Computed properties of Sr2SnZrS2O4 (I4/m)

This crystal was derived from Sr2HfTiO6 (I4/m; itself made from SrTiO3 by substitution) by replacing Ti by Zr, then replacing 33.3% of the O by S in an ordered pattern, then replacing Hf by Sn.

Structure relaxed by LDA in the program VASP. Also run on that structure: the hybrid HSE06@PBE (GPAW). Relaxed separately: the machine-learned potential MACE-MPA-0.

Computing times, on virtual CPUs of a shared server
Method | k-points | One run
LDA (VASP) | 7×7×7 | not given
r2SCAN (VASP) | 7×7×7 | not given
HSE06@PBE (GPAW) | 4×4×4 | 9.2 min on 6 CPUs
MACE-MPA-0 | n/a | under 1 s on 1 CPU
One run is the wall time to compute the 10-atom cell from scratch, at fixed geometry with those k-points, plus any analysis of its bands, orbitals and charges, which differs between methods.

A machine-learned potential finds that this structure, once disturbed, distorts and gains at least 76 meV per atom. The formation energy's elemental references include the S8 molecule.

The crystal is tetragonal (I4/m). Its primitive cell in JSON:
{"lattice_angstrom": [[-2.8595, 2.8595, 4.9848], [2.8595, -2.8595, 4.9848], [2.8595, 2.8595, -4.9848]], "species": ["O", "O", "O", "O", "S", "S", "Zr", "Sr", "Sr", "Sn"], "fractional": [[0.8041, 0.3027, 0.1068], [0.3027, 0.1959, 0.4986], [0.6973, 0.8041, 0.5014], [0.1959, 0.6973, 0.8932], [0.7469, 0.7469, 0.0], [0.2531, 0.2531, 0.0], [0.0, 0.0, 0.0], [0.75, 0.25, 0.5], [0.25, 0.75, 0.5], [0.5, 0.5, 0.0]]}

At 0 K, MACE-MPA-0 finds it unstable, with imaginary vibration at the zone centre (down to 135i cm⁻¹).

Band gap (eV): LDA gives 2.77, HSE06@PBE gives 4.34
Formation energy (eV/atom): LDA gives −2.499, MACE-MPA-0 gives −2.259
Volume per atom (Å³): LDA gives 16.30, MACE-MPA-0 gives 17.13
Harmonic-mean electron mass (m_e): LDA gives 0.381

In LDA the gap is indirect; the valence edge is mainly O p and S p; the conduction edge is mainly Sn s and Zr d.